Relaxed structures: La4SnSbSe2

One point defect at a time was put into La4SnSbSe2: Sb-on-Se antisite (site 2 of 2); Sn vacancy; La vacancy (next to 1 Sb, 3 Se and 2 Sn). The perfect cell has 32 atoms. Its lattice was held, and the atoms relaxed.

La4SnSbSe2 (P2/m), relaxed in r2SCAN:
{"group": "P2/m", "cell": {"a": 7.743, "b": 4.518, "c": 7.825, "beta": 109.68}, "sites": [["La", "2m", 0.2555, 0, 0.7541], ["La", "2n", 0.2552, 0.5, 0.2497], ["Sb", "1f", 0, 0.5, 0.5], ["Se", "1e", 0.5, 0.5, 0], ["Se", "1g", 0.5, 0, 0.5], ["Sn", "1a", 0, 0, 0]]}

La4SnSbSe2 (P2/m), relaxed in PBEsol:
{"group": "P2/m", "cell": {"a": 7.601, "b": 4.445, "c": 7.707, "beta": 109.73}, "sites": [["La", "2m", 0.2593, 0, 0.7541], ["La", "2n", 0.2594, 0.5, 0.2524], ["Sb", "1f", 0, 0.5, 0.5], ["Se", "1e", 0.5, 0.5, 0], ["Se", "1g", 0.5, 0, 0.5], ["Sn", "1a", 0, 0, 0]]}

A neutral Sb-on-Se antisite (site 2 of 2) in La4SnSbSe2 (P2/m), 32-atom cell, relaxed in r2SCAN:
{"group": "C2/m", "cell": {"a": 17.929, "b": 9.035, "c": 12.728, "beta": 90.65}, "sites": [["La", "4i", 0.002, 0.5, 0.7504], ["La", "4i", 0.0021, 0, 0.7484], ["La", "4i", 0.2471, 0, 0.7495], ["La", "4i", 0.2478, 0.5, 0.7491], ["La", "8j", 0.1247, 0.2546, 0.9973], ["La", "8j", 0.1264, 0.2503, 0.5027], ["Sb", "2a", 0, 0, 0], ["Sb", "8j", 0.1257, 0.2511, 0.251], ["Se", "2b", 0, 0.5, 0], ["Se", "4i", 0.2497, 0, 0.5], ["Se", "8j", 0.1252, 0.2515, 0.7488], ["Sn", "2c", 0, 0, 0.5], ["Sn", "2d", 0, 0.5, 0.5], ["Sn", "4i", 0.2485, 0, 0.0003]]}

A neutral Sb-on-Se antisite (site 2 of 2) in La4SnSbSe2 (P2/m), 32-atom cell, relaxed in PBEsol:
{"group": "C2/m", "cell": {"a": 17.621, "b": 8.891, "c": 12.519, "beta": 90.84}, "sites": [["La", "4i", 0.0029, 0.5, 0.7523], ["La", "4i", 0.003, 0, 0.7489], ["La", "4i", 0.2461, 0, 0.7474], ["La", "4i", 0.2468, 0.5, 0.7467], ["La", "8j", 0.1236, 0.2561, 0.9964], ["La", "8j", 0.1282, 0.2505, 0.5034], ["Sb", "2a", 0, 0, 0], ["Sb", "8j", 0.1256, 0.2508, 0.2507], ["Se", "2b", 0, 0.5, 0], ["Se", "4i", 0.2497, 0, 0.5002], ["Se", "8j", 0.125, 0.2511, 0.7491], ["Sn", "2c", 0, 0, 0.5], ["Sn", "2d", 0, 0.5, 0.5], ["Sn", "4i", 0.2477, 0, 0.0005]]}

A neutral Sn vacancy in La4SnSbSe2 (P2/m), 32-atom cell, relaxed in r2SCAN:
{"group": "C2/m", "cell": {"a": 17.929, "b": 9.035, "c": 12.728, "beta": 90.65}, "sites": [["La", "4i", 0.0032, 0.5, 0.2513], ["La", "4i", 0.0038, 0, 0.2548], ["La", "4i", 0.2474, 0.5, 0.2492], ["La", "4i", 0.2476, 0, 0.248], ["La", "8j", 0.124, 0.2497, 0.4978], ["La", "8j", 0.1284, 0.2517, 0.004], ["Sb", "8j", 0.1235, 0.248, 0.7526], ["Se", "2c", 0, 0, 0.5], ["Se", "2d", 0, 0.5, 0.5], ["Se", "4i", 0.2484, 0.5, 0.0007], ["Se", "8j", 0.1245, 0.2491, 0.2492], ["Sn", "2b", 0, 0.5, 0], ["Sn", "4i", 0.2499, 0.5, 0.5007]]}

A neutral Sn vacancy in La4SnSbSe2 (P2/m), 32-atom cell, relaxed in PBEsol:
{"group": "C2/m", "cell": {"a": 17.621, "b": 8.891, "c": 12.519, "beta": 90.84}, "sites": [["La", "4i", 0.0042, 0.5, 0.2531], ["La", "4i", 0.0045, 0, 0.2559], ["La", "4i", 0.2464, 0.5, 0.2473], ["La", "4i", 0.2466, 0, 0.2463], ["La", "8j", 0.1223, 0.2498, 0.4969], ["La", "8j", 0.1293, 0.2501, 0.0046], ["Sb", "8j", 0.1236, 0.2484, 0.7523], ["Se", "2c", 0, 0, 0.5], ["Se", "2d", 0, 0.5, 0.5], ["Se", "4i", 0.2474, 0.5, 0.0006], ["Se", "8j", 0.1246, 0.2493, 0.2494], ["Sn", "2b", 0, 0.5, 0], ["Sn", "4i", 0.2499, 0.5, 0.5008]]}

A neutral La vacancy (next to 1 Sb, 3 Se and 2 Sn) in La4SnSbSe2 (P2/m), 32-atom cell, relaxed in r2SCAN:
31
Lattice="0 -9.0352 0 5.1086 -4.5176 7.3667 -10.3767 0 7.3705" pbc="T T T"
Sn 0.035 -9.034 0.051
Sn 0.035 -4.519 0.051
Sb -1.274 -6.776 3.634
Sb -1.335 -2.259 3.683
Se 2.599 -9.114 3.773
Se 2.599 -4.439 3.773
La 3.802 -11.294 5.544
La -0.013 -9.008 5.506
La -3.928 -6.776 5.491
La 3.75 -6.776 5.487
La -0.013 -4.545 5.506
La -3.964 -2.259 5.526
La -7.769 -9.008 5.582
La -7.769 -4.545 5.582
Se -6.407 -6.776 7.272
Se 1.221 -11.294 7.364
Sn -2.649 -9.041 7.37
Se 1.22 -6.776 7.358
Sn -2.649 -4.511 7.37
Se -6.52 -2.259 7.37
La 2.501 -13.531 9.181
La -1.333 -11.294 9.193
La 2.501 -9.057 9.181
La -5.328 -8.997 9.179
La -1.335 -6.776 9.203
La -5.328 -4.556 9.179
La -9.038 -2.259 9.262
Sb -3.966 -11.294 11.024
Se -0.093 -9.025 11.038
Se -0.093 -4.527 11.038
Sb -3.96 -6.776 11.052

A neutral La vacancy (next to 1 Sb, 3 Se and 2 Sn) in La4SnSbSe2 (P2/m), 32-atom cell, relaxed in PBEsol:
31
Lattice="0 -8.8907 0 5.0085 -4.4453 7.2486 -10.1941 0 7.2667" pbc="T T T"
Sn 0.068 -8.795 0.11
Sn 0.068 -4.541 0.11
Sb -1.219 -6.668 3.528
Sb -1.317 -2.223 3.617
Se 2.542 -8.92 3.705
Se 2.542 -4.416 3.705
La 3.687 -11.113 5.42
La 0.005 -8.866 5.42
La -3.873 -6.668 5.375
La 3.69 -6.668 5.441
La 0.005 -4.47 5.42
La -3.929 -2.223 5.418
La -7.588 -8.867 5.489
La -7.588 -4.469 5.489
Se 1.181 -11.113 7.235
Se -6.301 -6.668 7.169
Se 1.196 -6.668 7.239
Sn -2.611 -8.894 7.254
Sn -2.611 -4.442 7.254
Se -6.414 -2.223 7.263
La -5.267 -8.854 9.042
La 2.383 -8.904 9.038
La -5.267 -4.482 9.042
La 2.383 -4.432 9.038
La -1.296 -11.113 9.07
La -1.298 -6.668 9.079
La -8.847 -2.223 9.159
Sb -3.912 -11.113 10.856
Se -0.107 -8.887 10.867
Sb -3.901 -6.668 10.897
Se -0.107 -4.449 10.867
